Crystal record: MoWFe4Pt6 (I4/mmm)

This crystal was modelled from MoFe2Pt3 (P4/mmm) by replacing 50% of the Mo by W in an ordered pattern.

How was it computed?
The geometry is from r2SCAN (VASP, 450 eV cutoff) under symmetry constraints. Single-point runs followed with TM (VASP). Values from PBEsol (VASP) and the machine-learned potential PET-OMat-S follow a separate relaxation.

Computing times, on virtual CPUs of a shared AMD EPYC server
Method | k-points | One run
r2SCAN (VASP) | 9×9×9 | not given
PBEsol (VASP) | 9×9×9 | not given
TM (VASP) | 9×9×9 | not given
PET-OMat-S | n/a | under 1 s on 1 CPU
PBEsol+DMFT (w2dynamics) | 10×10×10 | 19 min on 16 CPUs
One run is the wall time to compute the 12-atom cell from scratch, at fixed geometry with those k-points, plus any analysis of its bands, orbitals and charges, which differs between methods. DMFT's k-points and times are for primitive cells, which can have fewer atoms, and one run covers its bands and all the iterations of its loop.

r2SCAN tends to overstate a metal's moments. TM is Tao and Mo's meta-GGA, which comes from an expansion of the density matrix. The density of states is a broadened average over interpolated bands, and can be 20% or more from the value at the Fermi level itself. The spins were started parallel, and another order may lie lower.

Where are the atoms?
The crystal is tetragonal (I4/mmm). Its primitive cell in fractional coordinates:
a, b, c = 3.864, 3.864, 11.871 Å; α, β, γ = 99.37°, 99.37°, 90°
Fe 0.1697 0.1697 0.3394
Fe 0.6696 0.6696 0.3391
Fe 0.3304 0.3304 0.6609
Fe 0.8303 0.8303 0.6606
W 0 0 0
Mo 0.5 0.5 0
Pt 0.25 0.75 0.5
Pt 0.75 0.25 0.5
Pt 0.0863 0.5863 0.1727
Pt 0.5863 0.0863 0.1727
Pt 0.4137 0.9137 0.8273
Pt 0.9137 0.4137 0.8273

What does the calculation predict?
Property | r2SCAN | PBEsol | PET-OMat-S | TM
Formation energy (eV/atom) | −0.313 | −0.234 | −0.239 | n/a
Spin moment per atom (μB) | 1.19 | 1.09 | n/a | 1.14
Volume per atom (Å³) | 14.37 | 13.95 | 14.51 | n/a
Bulk modulus (GPa) | n/a | n/a | 210 | n/a
Density of states within 0.4 eV of E_F (states/eV per atom) | 0.60 | 0.75 | n/a | 0.69

It has no band gap in r2SCAN, and the states at the Fermi level are mainly Fe d and Pt d. Dynamical mean-field theory (PBEsol+DMFT in w2dynamics; U = 6.6 eV and J = 0.82 eV on Fe d; U = 3.2 eV and J = 0.53 eV on Mo d) describes the paramagnet at 600 K. Such results depend on U and J. The paramagnet is a bad metal, in which d electrons of Fe scatter too strongly to form quasiparticles, so it has no mass enhancement. It has unscreened d moments of up to 2.7 μB.

What is known of its stability?
At 0 K, PET-OMat-S finds no imaginary vibration in a supercell of 48 atoms.